Relaxed structures: AlB3N2As2

In AlB3N2As2, every Al atom was replaced by Ga or In. Each began in the structure of AlB3N2As2, and the atoms and the lattice relaxed within its symmetry.

InB3N2As2 (Pmm2), unstable to distortion according to a learned potential, relaxed in rev-vdW-DF2 (Quantum ESPRESSO):
{"group": "Pmm2", "cell": {"a": 3.29, "b": 6.123, "c": 5.803}, "sites": [["As", "1c", 0.5, 0, 0.7938], ["As", "1d", 0.5, 0.5, 0.2654], ["B", "1a", 0, 0, 0.9638], ["B", "1b", 0, 0.5, 0.4782], ["B", "1d", 0.5, 0.5, 0.8546], ["In", "1c", 0.5, 0, 0.3847], ["N", "1a", 0, 0, 0.1956], ["N", "1b", 0, 0.5, 0.7305]]}
